Relaxed structures: RuNiSi4

Films of RuNiSi4 with (101) faces were cut to different thicknesses. Each has the bulk's composition, and bare surfaces. Indices refer to the conventional cell of the ordered crystal (P4/mmm). On the cubic axes of the simpler crystal in which Ni and Ru aren't told apart, (101) is of the type {111}. The in-plane lattice was held at the bulk's, and all atoms relaxed.

The (101) surface of RuNiSi4 (P4/mmm), 6.4 Å film, relaxed in PBEsol (VASP):
12
Lattice="6.822 0 0 0 3.8441 0 0 0 17.8491" pbc="T T F"
Si 0.263 0 6.686
Si 3.433 1.922 6.691
Ru 4.725 0 7.264
Ni 1.298 1.922 7.41
Si 5.91 1.922 8.138
Si 2.425 0 8.187
Si 4.721 0 9.662
Si 1.235 1.922 9.711
Ni 5.848 1.922 10.44
Ru 2.42 0 10.585
Si 0.061 0 11.163
Si 3.713 1.922 11.158

The (101) surface of RuNiSi4 (P4/mmm), 9.5 Å film, relaxed in PBEsol (VASP):
18
Lattice="6.822 0 0 0 3.8441 0 0 0 21.0249" pbc="T T F"
Si 0.329 0 6.684
Si 3.523 1.922 6.661
Ru 4.827 0 7.232
Ni 1.369 1.922 7.402
Si 2.511 0 8.089
Si 5.979 1.922 8.192
Si 4.803 0 9.653
Si 1.254 1.922 9.712
Ru 2.49 0 10.512
Ni 5.901 1.922 10.512
Si 3.726 1.922 11.313
Si 0.177 0 11.372
Si 5.823 1.922 12.832
Si 2.469 0 12.936
Ni 3.611 1.922 13.622
Ru 0.152 0 13.793
Si 4.651 0 14.341
Si 1.457 1.922 14.364

The (101) surface of RuNiSi4 (P4/mmm), 12.7 Å film, relaxed in PBEsol (VASP):
24
Lattice="6.822 0 0 0 3.8441 0 0 0 24.2006" pbc="T T F"
Si 3.291 1.922 6.726
Si 0.072 0 6.753
Ru 4.531 0 7.38
Ni 1.146 1.922 7.48
Si 5.751 1.922 8.164
Si 2.241 0 8.265
Si 4.465 0 9.744
Si 1.097 1.922 9.758
Ni 5.64 1.922 10.461
Ru 2.216 0 10.804
Si 6.681 0 11.116
Si 3.58 1.922 11.389
Si 6.056 1.922 12.812
Si 2.954 0 13.085
Ru 0.597 0 13.396
Ni 3.996 1.922 13.74
Si 1.716 1.922 14.443
Si 5.17 0 14.456
Si 0.573 0 15.936
Si 3.884 1.922 16.036
Ni 1.668 1.922 16.72
Ru 5.104 0 16.82
Si 2.741 0 17.448
Si 6.344 1.922 17.474
